Relaxed structures: VSSe

Biaxial strain was applied to VSSe in the (0001) plane. Positive strain is tensile. The atoms and the rest of the lattice relaxed, so that the only stress is the imposed one.

VSSe (P3m1), -0.8% biaxial strain in the (0001) plane, spin-polarized, relaxed in PBE+D3(BJ):
{"group": "P3m1", "cell": {"a": 3.197, "c": 17.485}, "sites": [["S", "1b", "1/3", "2/3", 0.9172], ["S", "1c", "2/3", "1/3", 0.0827], ["S", "1c", "2/3", "1/3", 0.4184], ["Se", "1b", "1/3", "2/3", 0.2438], ["Se", "1b", "1/3", "2/3", 0.5746], ["Se", "1c", "2/3", "1/3", 0.7589], ["V", "1a", 0, 0, 0.3378], ["V", "1a", 0, 0, 0.6666], ["V", "1a", 0, 0, 0.9999]]}

VSSe (P3m1), +0.8% biaxial strain in the (0001) plane, spin-polarized, relaxed in PBE+D3(BJ):
{"group": "P3m1", "cell": {"a": 3.248, "c": 17.268}, "sites": [["S", "1b", "1/3", "2/3", 0.9174], ["S", "1c", "2/3", "1/3", 0.0827], ["S", "1c", "2/3", "1/3", 0.4177], ["Se", "1b", "1/3", "2/3", 0.243], ["Se", "1b", "1/3", "2/3", 0.5751], ["Se", "1c", "2/3", "1/3", 0.7595], ["V", "1a", 0, 0, 0.0001], ["V", "1a", 0, 0, 0.3372], ["V", "1a", 0, 0, 0.6673]]}

VSSe (P3m1), +1.6% biaxial strain in the (0001) plane, spin-polarized, relaxed in PBE+D3(BJ):
{"group": "P3m1", "cell": {"a": 3.274, "c": 17.157}, "sites": [["S", "1b", "1/3", "2/3", 0.9175], ["S", "1c", "2/3", "1/3", 0.0827], ["S", "1c", "2/3", "1/3", 0.4173], ["Se", "1b", "1/3", "2/3", 0.2427], ["Se", "1b", "1/3", "2/3", 0.5753], ["Se", "1c", "2/3", "1/3", 0.7597], ["V", "1a", 0, 0, 0.0002], ["V", "1a", 0, 0, 0.337], ["V", "1a", 0, 0, 0.6676]]}

VSSe (P3m1), +1.6% biaxial strain in the (0001) plane, other dimensions held, spin-polarized, relaxed in PBE+D3(BJ):
{"group": "P3m1", "cell": {"a": 3.274, "c": 17.377}, "sites": [["S", "1b", "1/3", "2/3", 0.9182], ["S", "1c", "2/3", "1/3", 0.0816], ["S", "1c", "2/3", "1/3", 0.4168], ["Se", "1b", "1/3", "2/3", 0.244], ["Se", "1b", "1/3", "2/3", 0.5761], ["Se", "1c", "2/3", "1/3", 0.7586], ["V", "1a", 0, 0, 0.3373], ["V", "1a", 0, 0, 0.6674], ["V", "1a", 0, 0, 0]]}
